Relaxed structures: TiMoS2Se2

In TiMoS2Se2, every Ti atom was replaced by Nb or Sn. Each began in the structure of TiMoS2Se2, and the atoms and the lattice relaxed within its symmetry.

NbMoS2Se2 (P3m1), held on the lattice of TiMoS2Se2, relaxed in PBE+D3(BJ) (VASP):
{"group": "P3m1", "cell": {"a": 3.285, "c": 12.176}, "sites": [["Mo", "1a", 0, 0, 0.2455], ["Nb", "1b", "1/3", "2/3", 0.7436], ["S", "1a", 0, 0, 0.6168], ["S", "1b", "1/3", "2/3", 0.1227], ["Se", "1a", 0, 0, 0.8873], ["Se", "1b", "1/3", "2/3", 0.3841]]}
